Computed properties of CaY3Zn8 (R3m)

This crystal was derived from CaY3Al8 (R3m) by replacing Al by Zn.

Method
We optimised the atoms and lattice with plane-wave r2SCAN in VASP, keeping the symmetry. For comparison we relaxed it with PBEsol (VASP) and the machine-learned potential PET-OMAD-S.

Computing times, on virtual CPUs of a shared Intel Xeon server
Method | k-points | One run
r2SCAN (VASP) | 6×6×6 | 2.8 min on 16 CPUs
PBEsol (VASP) | 6×6×6 | 3.9 min on 2 CPUs
PET-OMAD-S | n/a | under 1 s on 1 CPU
One run is the wall time to compute the 12-atom cell from scratch, at fixed geometry with those k-points, plus any analysis of its bands, orbitals and charges, which differs between methods.

The density of states is a broadened average over interpolated bands, and can be 20% or more from the value at the Fermi level itself. A review of the runs doubts the density of states from r2SCAN (VASP) and PBEsol (VASP), as the average over energy may be far from the value at the Fermi level itself, and can even change the other way.

Properties
Method | Formation energy (eV/atom) | Volume per atom (Å³) | Bulk modulus (GPa) | Density of states within 0.4 eV of E_F (states/eV per atom)
r2SCAN | −0.364 | 18.96 | n/a | 0.50
PBEsol | −0.337 | 18.43 | n/a | 0.58
PET-OMAD-S | −0.339 | 18.41 | 66 | n/a

It has no band gap in r2SCAN, and the states at the Fermi level are mainly Y d and Zn p.

Stability
At 0 K, PET-OMAD-S finds no imaginary vibration in a supercell of 48 atoms.

Structure
{"space_group": "R3m (No. 160, hexagonal axes)", "abc_angstrom": [5.438, 5.438, 26.65], "angles": [90, 90, 120], "sites": [["Zn", "3a", 0, 0, 0.3118], ["Zn", "3a", 0, 0, 0.8121], ["Zn", "9b", 0.5002, 0.0003, 0.0628], ["Zn", "9b", 0.3313, 0.1657, 0.2284], ["Ca", "3a", 0, 0, 0.999], ["Y", "3a", 0, 0, 0.1237], ["Y", "3a", 0, 0, 0.5005], ["Y", "3a", 0, 0, 0.6258]]}